Relaxed structures: PtNiSi2

Shear strain was applied to PtNiSi2 between [010] and [100]. The strain is the decrease of the right angle between them, in hundredths of a radian. Indices refer to the conventional cell of the ordered crystal (Pmn21). Only the atoms relaxed in the strained cells.

PtNiSi2 (Pmn21), +1.12% shear strain between [010] and [100], relaxed in PBE (VASP):
{"group": "P2_1", "cell": {"a": 3.521, "b": 5.837, "c": 5.402, "beta": 90.64}, "sites": [["Ni", "2a", 0.2475, 0.306, 0.2481], ["Pt", "2a", 0.2515, 0.1863, 0.7439], ["Si", "2a", 0.2471, 0.9206, 0.0736], ["Si", "2a", 0.2511, 0.5871, 0.5771]]}

PtNiSi2 (Pmn21), +2.25% shear strain between [010] and [100], relaxed in PBE (VASP):
{"group": "P2_1", "cell": {"a": 3.522, "b": 5.837, "c": 5.402, "beta": 91.29}, "sites": [["Ni", "2a", 0.2452, 0.306, 0.2483], ["Pt", "2a", 0.2528, 0.1862, 0.7441], ["Si", "2a", 0.2444, 0.9208, 0.074], ["Si", "2a", 0.2522, 0.587, 0.5771]]}

PtNiSi2 (Pmn21), +3.38% shear strain between [010] and [100], relaxed in PBE (VASP):
{"group": "P2_1", "cell": {"a": 3.522, "b": 5.837, "c": 5.402, "beta": 91.94}, "sites": [["Ni", "2a", 0.2427, 0.3059, 0.2486], ["Pt", "2a", 0.2543, 0.186, 0.7443], ["Si", "2a", 0.2415, 0.9211, 0.0746], ["Si", "2a", 0.2532, 0.5869, 0.577]]}
